Relaxed structures: BaSbAs

A uniaxial stress strained BaSbAs along [001]. Positive strain is tensile. Indices refer to the conventional cell of the ordered crystal (P21/m). The atoms and the rest of the lattice relaxed, so that the only stress is the imposed one.

BaSbAs (P21/m), relaxed in PBEsol (VASP):
{"group": "P2_1/m", "cell": {"a": 4.56, "b": 4.285, "c": 9.786, "beta": 102.02}, "sites": [["As", "2e", 0.4706, 0.75, 0.9308], ["Ba", "2e", 0.0911, 0.75, 0.2015], ["Sb", "2e", 0.2883, 0.25, 0.5098]]}

BaSbAs (P21/m), -1% uniaxial strain along [001], relaxed in r2SCAN (VASP):
{"group": "P2_1/m", "cell": {"a": 4.681, "b": 4.338, "c": 9.858, "beta": 101.5}, "sites": [["As", "2e", 0.4728, 0.75, 0.9321], ["Ba", "2e", 0.0865, 0.75, 0.2014], ["Sb", "2e", 0.2998, 0.25, 0.5097]]}

BaSbAs (P21/m), -1% uniaxial strain along [001], relaxed in PBEsol (VASP):
{"group": "P2_1/m", "cell": {"a": 4.583, "b": 4.286, "c": 9.688, "beta": 101.91}, "sites": [["As", "2e", 0.4709, 0.75, 0.9299], ["Ba", "2e", 0.0897, 0.75, 0.2009], ["Sb", "2e", 0.2906, 0.25, 0.5106]]}

BaSbAs (P21/m), -0.5% uniaxial strain along [001], relaxed in r2SCAN (VASP):
{"group": "P2_1/m", "cell": {"a": 4.67, "b": 4.338, "c": 9.908, "beta": 101.57}, "sites": [["As", "2e", 0.4727, 0.75, 0.9325], ["Ba", "2e", 0.0872, 0.75, 0.2016], ["Sb", "2e", 0.2988, 0.25, 0.5093]]}

BaSbAs (P21/m), -0.5% uniaxial strain along [001], relaxed in PBEsol (VASP):
{"group": "P2_1/m", "cell": {"a": 4.572, "b": 4.286, "c": 9.737, "beta": 101.96}, "sites": [["As", "2e", 0.4707, 0.75, 0.9304], ["Ba", "2e", 0.0904, 0.75, 0.2012], ["Sb", "2e", 0.2895, 0.25, 0.5102]]}

BaSbAs (P21/m), +0.5% uniaxial strain along [001], relaxed in r2SCAN (VASP):
{"group": "P2_1/m", "cell": {"a": 4.651, "b": 4.336, "c": 10.007, "beta": 101.73}, "sites": [["As", "2e", 0.4725, 0.75, 0.9333], ["Ba", "2e", 0.0886, 0.75, 0.2021], ["Sb", "2e", 0.2969, 0.25, 0.5087]]}

BaSbAs (P21/m), +0.5% uniaxial strain along [001], relaxed in PBEsol (VASP):
{"group": "P2_1/m", "cell": {"a": 4.55, "b": 4.285, "c": 9.834, "beta": 102.08}, "sites": [["As", "2e", 0.4706, 0.75, 0.9313], ["Ba", "2e", 0.0917, 0.75, 0.2017], ["Sb", "2e", 0.2874, 0.25, 0.5095]]}

BaSbAs (P21/m), +1% uniaxial strain along [001], relaxed in r2SCAN (VASP):
{"group": "P2_1/m", "cell": {"a": 4.641, "b": 4.335, "c": 10.057, "beta": 101.83}, "sites": [["As", "2e", 0.4724, 0.75, 0.9336], ["Ba", "2e", 0.0894, 0.75, 0.2023], ["Sb", "2e", 0.296, 0.25, 0.5084]]}

BaSbAs (P21/m), +1% uniaxial strain along [001], relaxed in PBEsol (VASP):
{"group": "P2_1/m", "cell": {"a": 4.54, "b": 4.285, "c": 9.883, "beta": 102.14}, "sites": [["As", "2e", 0.4705, 0.75, 0.9317], ["Ba", "2e", 0.0924, 0.75, 0.202], ["Sb", "2e", 0.2864, 0.25, 0.5092]]}

BaSbAs (P21/m), +1% uniaxial strain along [001], other dimensions held, relaxed in r2SCAN (VASP):
{"group": "P2_1/m", "cell": {"a": 4.662, "b": 4.337, "c": 10.057, "beta": 101.76}, "sites": [["As", "2e", 0.4726, 0.75, 0.9336], ["Ba", "2e", 0.0888, 0.75, 0.2022], ["Sb", "2e", 0.2974, 0.25, 0.5087]]}

BaSbAs (P21/m), +1% uniaxial strain along [001], other dimensions held, relaxed in PBEsol (VASP):
{"group": "P2_1/m", "cell": {"a": 4.562, "b": 4.286, "c": 9.884, "beta": 102.13}, "sites": [["As", "2e", 0.4706, 0.75, 0.9316], ["Ba", "2e", 0.0919, 0.75, 0.2018], ["Sb", "2e", 0.288, 0.25, 0.5096]]}
